Relaxed structures: TiSnS2Se2

Biaxial strain was applied to a sheet of TiSnS2Se2 in its plane. Positive strain is tensile. Only the atoms relaxed in the strained cells.

A sheet of TiSnS2Se2, -1% biaxial strain in its plane, relaxed in LDA (VASP):
6
Lattice="3.4481 0 0 0 6.2547 0 0 0 16.2311" pbc="T T F"
Se 0 4.084 6.521
S 1.724 1.185 6.69
Sn 0 0 8.116
Ti 1.724 3.127 8.116
S 1.724 5.07 9.541
Se 0 2.171 9.71

A sheet of TiSnS2Se2, -0.5% biaxial strain in its plane, relaxed in LDA (VASP):
6
Lattice="3.4656 0 0 0 6.2863 0 0 0 16.2311" pbc="T T F"
Se 0 4.103 6.528
S 1.733 1.19 6.698
Sn 0 0 8.116
Ti 1.733 3.143 8.116
S 1.733 5.096 9.533
Se 0 2.183 9.703

A sheet of TiSnS2Se2, +0.5% biaxial strain in its plane, relaxed in LDA (VASP):
6
Lattice="3.5004 0 0 0 6.3495 0 0 0 16.2311" pbc="T T F"
Se 0 4.141 6.542
S 1.75 1.201 6.714
Sn 0 0 8.116
Ti 1.75 3.175 8.116
S 1.75 5.149 9.517
Se 0 2.209 9.689

A sheet of TiSnS2Se2, +1% biaxial strain in its plane, relaxed in LDA (VASP):
6
Lattice="3.5178 0 0 0 6.3811 0 0 0 16.2311" pbc="T T F"
Se 0 4.159 6.549
S 1.759 1.206 6.723
Sn 0 0 8.116
Ti 1.759 3.191 8.116
S 1.759 5.175 9.509
Se 0 2.222 9.682
